Relaxed structures: Mo2VSe6

One point defect at a time was put into Mo2VSe6: Se vacancy (site 5 of 6); Mo vacancy (site 2 of 2); V interstitial. The perfect cell has 27 atoms. Its lattice was held, and the atoms relaxed.

Mo2VSe6 (Cm), spin-polarized, relaxed in r2SCAN+rVV10:
{"group": "Cm", "cell": {"a": 13.014, "b": 3.312, "c": 10.0, "beta": 121.37}, "sites": [["Mo", "2a", 0.1141, 0, 0.2291], ["Mo", "2a", 0.2757, 0.5, 0.5514], ["Se", "2a", 0, 0, 0.7516], ["Se", "2a", 0.1077, 0, 0.4759], ["Se", "2a", 0.1645, 0.5, 0.0801], ["Se", "2a", 0.2796, 0.5, 0.8078], ["Se", "2a", 0.3383, 0, 0.4161], ["Se", "2a", 0.4432, 0, 0.1367], ["V", "2a", 0.4423, 0, 0.8851]]}

A neutral Se vacancy (site 5 of 6) in Mo2VSe6 (Cm), 27-atom cell, spin-polarized, relaxed in r2SCAN+rVV10:
26
Lattice="6.5066 -4.9673 0.0708 6.5066 4.9673 0.0708 -5.2973 0 8.4811" pbc="T T T"
V 6.56 -3.086 0.949
V 6.56 3.086 0.949
V 6.655 0 1.056
Se 8.374 -1.672 1.725
Se 8.374 1.672 1.725
Se -0.856 0 1.987
Se 5.112 -1.604 2.166
Se 5.112 1.604 2.166
Mo 7.02 -1.723 3.861
Mo 7.02 1.723 3.861
Mo 0.555 0 3.958
Se 2.338 -1.652 4.512
Se 2.338 1.652 4.512
Se 8.75 0 4.579
Se 5.567 0 5.036
Se 5.506 -3.328 5.085
Se 5.506 3.328 5.085
Mo 0.949 -1.693 6.627
Mo 0.949 1.693 6.627
Mo 7.433 0 6.755
Se 2.69 -3.334 7.442
Se 2.664 0 7.43
Se 2.69 3.334 7.442
Se 5.919 -1.679 7.902
Se -0.486 0 7.863
Se 5.919 1.679 7.902

A neutral Se vacancy (site 5 of 6) in Mo2VSe6 (Cm), 27-atom cell, spin-polarized, relaxed in rVV10:
26
Lattice="6.4657 -5.0473 0.0945 6.4657 5.0473 0.0945 -5.2344 0 8.6044" pbc="T T T"
V 6.526 -3.146 0.978
V 6.526 3.146 0.978
V 6.621 0 1.102
Se 8.359 -1.703 1.777
Se 8.359 1.703 1.777
Se -0.845 0 2.014
Se 5.055 -1.635 2.22
Se 5.055 1.635 2.22
Mo 6.987 -1.757 3.948
Mo 6.987 1.757 3.948
Mo 0.56 0 4.03
Se 2.373 -1.675 4.582
Se 2.373 1.675 4.582
Se 8.742 0 4.682
Se 5.519 0 5.149
Se 5.447 -3.378 5.197
Se 5.447 3.378 5.197
Mo 0.967 -1.724 6.738
Mo 0.967 1.724 6.738
Mo 7.412 0 6.906
Se 2.74 -3.386 7.576
Se 2.701 0 7.558
Se 2.74 3.386 7.576
Se -0.488 0 7.997
Se 5.873 -1.708 8.067
Se 5.873 1.708 8.067

A neutral Mo vacancy (site 2 of 2) in Mo2VSe6 (Cm), 27-atom cell, spin-polarized, relaxed in r2SCAN+rVV10:
26
Lattice="6.5066 -4.9673 0.0708 6.5066 4.9673 0.0708 -5.2973 0 8.4811" pbc="T T T"
V 6.621 -3.198 0.826
V 6.621 3.198 0.826
V 6.64 0 0.978
Se 8.352 -1.647 1.727
Se 8.352 1.647 1.727
Se 1.444 0 1.856
Se 5.201 -1.651 2.163
Se -0.897 0 2.151
Se 5.201 1.651 2.163
Mo 7.052 -1.579 3.924
Mo 7.052 1.579 3.924
Se 2.27 -1.714 4.547
Se 2.27 1.714 4.547
Se 8.876 0 4.612
Se 5.578 -3.251 5.046
Se 5.578 3.251 5.046
Se 5.503 0 5.098
Mo 0.947 -1.726 6.67
Mo 7.458 0 6.733
Mo 0.947 1.726 6.67
Se 2.758 -3.326 7.385
Se 2.671 0 7.359
Se 2.758 3.326 7.385
Se -0.524 0 7.814
Se 5.912 -1.636 7.926
Se 5.912 1.636 7.926

A neutral Mo vacancy (site 2 of 2) in Mo2VSe6 (Cm), 27-atom cell, spin-polarized, relaxed in rVV10:
26
Lattice="6.4657 -5.0473 0.0945 6.4657 5.0473 0.0945 -5.2344 0 8.6044" pbc="T T T"
V 6.587 -3.236 0.866
V 6.587 3.236 0.866
V 6.598 0 1.013
Se 8.345 -1.664 1.78
Se 8.345 1.664 1.78
Se 1.476 0 1.875
Se 5.138 -1.673 2.223
Se -0.918 0 2.174
Se 5.138 1.673 2.223
Mo 7.022 -1.602 4.01
Mo 7.022 1.602 4.01
Se 2.291 -1.72 4.624
Se 2.291 1.72 4.624
Se 8.877 0 4.71
Se 5.533 -3.324 5.14
Se 5.533 3.324 5.14
Se 5.448 0 5.206
Mo 0.963 -1.739 6.798
Mo 0.963 1.739 6.798
Mo 7.436 0 6.866
Se 2.802 -3.374 7.508
Se 2.72 0 7.511
Se 2.802 3.374 7.508
Se -0.537 0 7.976
Se 5.868 -1.663 8.085
Se 5.868 1.663 8.085

A neutral V interstitial in Mo2VSe6 (Cm), 27-atom cell, spin-polarized, relaxed in r2SCAN+rVV10:
28
Lattice="6.5066 -4.9673 0.0708 6.5066 4.9673 0.0708 -5.2973 0 8.4811" pbc="T T T"
V 3.207 1.656 0.549
V 6.665 -3.312 1.019
V 6.659 0.007 1.003
V 6.659 3.305 1.003
Se 8.336 -1.602 1.747
Se 1.83 -0.054 1.676
Se 8.347 1.656 1.727
Se -1.294 0.003 2.092
Se 5.212 -1.659 2.163
Se 5.21 1.656 2.152
Mo 0.55 0.011 3.841
Mo 7.056 -1.667 3.911
Mo 7.036 1.656 3.905
Se 2.311 -1.662 4.516
Se 2.34 1.656 4.518
Se 8.818 0.006 4.587
Se 5.536 -3.312 5.056
Se 5.528 -0.008 5.052
Se 5.528 3.319 5.052
Mo 0.933 -1.644 6.622
Mo 0.968 1.656 6.617
Mo 7.44 -0.012 6.693
Se 2.651 -3.312 7.349
Se 2.696 0 7.4
Se 2.696 3.312 7.4
Se -0.51 -3.312 7.861
Se -0.504 0.002 7.86
Se -0.504 3.309 7.86

A neutral V interstitial in Mo2VSe6 (Cm), 27-atom cell, spin-polarized, relaxed in rVV10:
28
Lattice="6.4657 -5.0473 0.0945 6.4657 5.0473 0.0945 -5.2344 0 8.6044" pbc="T T T"
V 3.179 1.682 0.581
V 6.618 0.005 1.037
V 6.618 3.36 1.037
V 6.627 -3.365 1.055
Se 1.851 -0.059 1.709
Se 8.316 -1.624 1.803
Se 8.336 1.682 1.775
Se 5.149 -1.689 2.223
Se 5.156 1.682 2.217
Se 11.614 0.007 2.318
Mo 0.559 0.014 3.911
Mo 7.025 -1.696 4.005
Mo 7.011 1.682 3.997
Se 2.354 -1.686 4.594
Se 2.38 1.682 4.597
Se 8.82 0.004 4.689
Se 5.477 -3.365 5.167
Se 5.475 -0.005 5.162
Se 5.475 3.37 5.162
Mo 0.953 -1.669 6.734
Mo 0.986 1.682 6.727
Mo 7.419 -0.013 6.828
Se 2.696 -3.365 7.474
Se 2.744 0.003 7.526
Se 2.744 3.362 7.526
Se -0.514 -3.365 7.999
Se -0.51 -0.004 7.99
Se 5.956 -1.679 8.085
